Relaxed structures: GaAl3O6

Biaxial strain was applied to GaAl3O6 in the (100) plane. Positive strain is tensile. Indices refer to the conventional cell of the ordered crystal (Cm). The atoms and the rest of the lattice relaxed, so that the only stress is the imposed one.

GaAl3O6 (Cm), -2% biaxial strain in the (100) plane, relaxed in PBE (VASP):
{"group": "Cm", "cell": {"a": 12.322, "b": 2.924, "c": 5.607, "beta": 102.85}, "sites": [["Al", "2a", 0.0898, 0, 0.7944], ["Al", "2a", 0.1573, 0.5, 0.3141], ["Al", "2a", 0.415, 0.5, 0.2105], ["Ga", "2a", 0.3424, 0, 0.684], ["O", "2a", 0.0077, 0.5, 0.7442], ["O", "2a", 0.1582, 0, 0.1056], ["O", "2a", 0.1702, 0, 0.562], ["O", "2a", 0.3238, 0.5, 0.4214], ["O", "2a", 0.3385, 0.5, 0.9049], ["O", "2a", 0.4973, 0, 0.259]]}

GaAl3O6 (Cm), -1% biaxial strain in the (100) plane, relaxed in PBE (VASP):
{"group": "Cm", "cell": {"a": 12.208, "b": 2.954, "c": 5.665, "beta": 103.28}, "sites": [["Al", "2a", 0.0861, 0, 0.7908], ["Al", "2a", 0.3431, 0, 0.686], ["Al", "2a", 0.409, 0.5, 0.2042], ["Ga", "2a", 0.1572, 0.5, 0.3161], ["O", "2a", 0.004, 0.5, 0.7416], ["O", "2a", 0.1614, 0, 0.0973], ["O", "2a", 0.1761, 0, 0.5781], ["O", "2a", 0.33, 0.5, 0.4383], ["O", "2a", 0.3422, 0.5, 0.8925], ["O", "2a", 0.4909, 0, 0.2551]]}

GaAl3O6 (Cm), +1% biaxial strain in the (100) plane, relaxed in PBE (VASP):
{"group": "Cm", "cell": {"a": 11.983, "b": 3.014, "c": 5.779, "beta": 104.1}, "sites": [["Al", "2a", 0.0933, 0, 0.7984], ["Al", "2a", 0.1564, 0.5, 0.3134], ["Al", "2a", 0.4118, 0.5, 0.2068], ["Ga", "2a", 0.3433, 0, 0.6842], ["O", "2a", 0.0119, 0.5, 0.7465], ["O", "2a", 0.1572, 0, 0.1106], ["O", "2a", 0.1695, 0, 0.5611], ["O", "2a", 0.3244, 0.5, 0.423], ["O", "2a", 0.3388, 0.5, 0.8992], ["O", "2a", 0.4935, 0, 0.2567]]}

GaAl3O6 (Cm), +2% biaxial strain in the (100) plane, relaxed in PBE (VASP):
{"group": "Cm", "cell": {"a": 11.875, "b": 3.044, "c": 5.836, "beta": 104.5}, "sites": [["Al", "2a", 0.0943, 0, 0.7996], ["Al", "2a", 0.1562, 0.5, 0.3128], ["Al", "2a", 0.411, 0.5, 0.2058], ["Ga", "2a", 0.3435, 0, 0.6846], ["O", "2a", 0.0132, 0.5, 0.7474], ["O", "2a", 0.1569, 0, 0.1117], ["O", "2a", 0.1691, 0, 0.5608], ["O", "2a", 0.3247, 0.5, 0.4235], ["O", "2a", 0.3388, 0.5, 0.8979], ["O", "2a", 0.4923, 0, 0.2558]]}

GaAl3O6 (Cm), +2% biaxial strain in the (100) plane, other dimensions held, relaxed in PBE (VASP):
{"group": "Cm", "cell": {"a": 12.108, "b": 3.044, "c": 5.836, "beta": 103.95}, "sites": [["Al", "2a", 0.0923, 0, 0.7984], ["Al", "2a", 0.156, 0.5, 0.3132], ["Al", "2a", 0.4124, 0.5, 0.2068], ["Ga", "2a", 0.3434, 0, 0.684], ["O", "2a", 0.0122, 0.5, 0.7458], ["O", "2a", 0.1549, 0, 0.1105], ["O", "2a", 0.1702, 0, 0.5636], ["O", "2a", 0.3236, 0.5, 0.4207], ["O", "2a", 0.3419, 0.5, 0.899], ["O", "2a", 0.4932, 0, 0.258]]}
